Relaxed structures: Al4Zr2C5

One point defect at a time was put into Al4Zr2C5: C vacancy (next to 3 Al and 3 Zr); Al vacancy (site 1 of 2); Al-on-Zr antisite. The perfect cell has 44 atoms. Its lattice was held, and the atoms relaxed.

A neutral C vacancy (next to 3 Al and 3 Zr) in Al4Zr2C5 (R-3m), 44-atom cell, relaxed in PBEsol:
{"group": "R3m", "cell": {"a": 6.662, "c": 40.829}, "sites": [["Al", "3a", 0, 0, 0.31], ["Al", "3a", 0, 0, 0.411], ["Al", "3a", 0, 0, 0.5887], ["Al", "3a", 0, 0, 0.6893], ["Al", "9b", 0.0003, 0.5001, 0.3101], ["Al", "9b", 0.0008, 0.5004, 0.5885], ["Al", "9b", 0.1676, 0.3353, 0.0219], ["Al", "9b", 0.1787, 0.3575, 0.7442], ["C", "3a", 0, 0, 0.2338], ["C", "3a", 0, 0, 0.3637], ["C", "3a", 0, 0, 0.4993], ["C", "3a", 0, 0, 0.6364], ["C", "9b", 0.0002, 0.5001, 0.6361], ["C", "9b", 0.0005, 0.5002, 0.2337], ["C", "9b", 0.0012, 0.5006, 0.5], ["C", "9b", 0.167, 0.334, 0.6973], ["C", "9b", 0.1681, 0.3362, 0.1002], ["Zr", "3a", 0, 0, 0.1354], ["Zr", "3a", 0, 0, 0.8657], ["Zr", "9b", 0.0004, 0.5002, 0.8666], ["Zr", "9b", 0.0088, 0.5044, 0.1347]]}

A neutral Al vacancy (site 1 of 2) in Al4Zr2C5 (R-3m), 44-atom cell, relaxed in PBEsol:
{"group": "R3m", "cell": {"a": 6.662, "c": 40.829}, "sites": [["Al", "3a", 0, 0, 0.2989], ["Al", "3a", 0, 0, 0.4142], ["Al", "3a", 0, 0, 0.589], ["Al", "9b", 0.0049, 0.5025, 0.3113], ["Al", "9b", 0.0116, 0.5058, 0.5879], ["Al", "9b", 0.1698, 0.3395, 0.7457], ["Al", "9b", 0.1811, 0.3622, 0.0186], ["C", "3a", 0, 0, 0.2359], ["C", "3a", 0, 0, 0.3678], ["C", "3a", 0, 0, 0.5006], ["C", "3a", 0, 0, 0.6368], ["C", "3a", 0, 0, 0.7645], ["C", "9b", 0.0006, 0.5003, 0.2336], ["C", "9b", 0.0007, 0.5003, 0.7683], ["C", "9b", 0.0008, 0.5004, 0.5007], ["C", "9b", 0.1667, 0.3335, 0.9688], ["C", "9b", 0.2037, 0.4074, 0.6982], ["Zr", "3a", 0, 0, 0.135], ["Zr", "3a", 0, 0, 0.8655], ["Zr", "9b", 0.001, 0.5005, 0.1345], ["Zr", "9b", 0.1671, 0.3342, 0.2]]}

A neutral Al-on-Zr antisite in Al4Zr2C5 (R-3m), 44-atom cell, relaxed in PBEsol:
{"group": "R3m", "cell": {"a": 6.662, "c": 40.829}, "sites": [["Al", "3a", 0, 0, 0.1375], ["Al", "3a", 0, 0, 0.3106], ["Al", "3a", 0, 0, 0.4117], ["Al", "3a", 0, 0, 0.5882], ["Al", "3a", 0, 0, 0.6902], ["Al", "9b", 0, 0.5, 0.6895], ["Al", "9b", 0.0007, 0.5003, 0.5882], ["Al", "9b", 0.0007, 0.5003, 0.3108], ["Al", "9b", 0.1715, 0.343, 0.7456], ["C", "3a", 0, 0, 0.233], ["C", "3a", 0, 0, 0.364], ["C", "3a", 0, 0, 0.4996], ["C", "3a", 0, 0, 0.6359], ["C", "3a", 0, 0, 0.7667], ["C", "9b", 0.0001, 0.5001, 0.636], ["C", "9b", 0.0001, 0.5001, 0.2329], ["C", "9b", 0.0036, 0.5018, 0.7671], ["C", "9b", 0.1668, 0.3336, 0.6975], ["C", "9b", 0.1676, 0.3352, 0.833], ["Zr", "3a", 0, 0, 0.8652], ["Zr", "9b", 0.0005, 0.5002, 0.1331], ["Zr", "9b", 0.0012, 0.5006, 0.8655]]}
